V3SnN (Pm-3m)

This crystal was modelled from V3PtN (Pm-3m) by replacing Pt by Sn.

Structure relaxed by PBEsol in a DFT program. Relaxed separately: the hybrid HSE06.

Computing times, on virtual CPUs of a shared Intel Xeon server
Method | k-points | One run
PBEsol | 9×9×9 | 18 s on 1 CPU
r2SCAN | 9×9×9 | 21 s on 1 CPU
HSE06 | 7×7×7 | 37 s on 2 CPUs
HSE12s | 7×7×7 | 32 s on 2 CPUs
PBEsol+DMFT (w2dynamics) | 16×16×16 | not given
One run is the wall time to compute the 5-atom cell from scratch, at fixed geometry with those k-points, plus any analysis of its bands, orbitals and charges, which differs between methods. DMFT's k-points and times are for primitive cells, which can have fewer atoms, and one run covers its bands and all the iterations of its loop.

The plasma energy is the unscreened one, from the bands' slopes on the Fermi surface, which was sampled on a fine grid of its own, and not on the k-mesh. It is not the plasmon's energy, which is shifted by transitions between bands. Among metals that have been measured, Drude fits to optical data mostly come within 10% of such values for simple and noble metals. They are up to about 40% lower for transition metals and their compounds, and lower still for strongly correlated ones. The resistivity is only the part that phonons cause in a perfect, ordered crystal, by the Boltzmann equation with harmonic phonons and no thermal expansion. In tests, half of 74 compounds measured 1.1 to 2 times r2SCAN's value, or 1.2 to 2.1 times PBEsol's, in part from their defects. A quarter measured more, carbides often several times as much, and a few about a third less than was computed. With a mean free path under about 3 nm a real metal's resistivity begins to saturate. That is left out, and may be why PBEsol puts titanium's and vanadium's about 25% high. HSE06 tends to make a metal's bands too wide and its moments too large, so a GGA is often nearer to measurement.

Method | Formation energy (eV/atom) | Volume per atom (Å³) | Resistivity from phonons at 300 K (mean over directions), in μΩ cm | Drude plasma energy (mean over directions), in eV
PBEsol | −0.619 | 12.62 | 80.7 | 3.35
HSE06 | −0.542 | 12.61 | n/a | n/a

It has no band gap in PBEsol, and the states at the Fermi level are mainly V d. It has none in HSE06 or HSE12s either. Dynamical mean-field theory (PBEsol+DMFT in w2dynamics; U = 5.8 eV and J = 0.64 eV on V d; a static U of 6 eV on N p) describes the paramagnet at 600 K. Such results depend on U and J, and some true Mott insulators stay metals. The paramagnet is a Fermi liquid. It has a mass enhancement of 1.5 and no large unscreened d moment.

At 0 K, PBEsol finds no imaginary vibration in a supercell of 135 atoms, though r2SCAN in a DFT program finds an imaginary vibration in a supercell of 1080 atoms, which may only come from too few k-points.

The crystal is cubic, Pm-3m (No. 221), with a = 3.981 Å. Its sites are N 1b (1/2, 1/2, 1/2); V 3c (0, 1/2, 1/2); Sn 1a (0, 0, 0).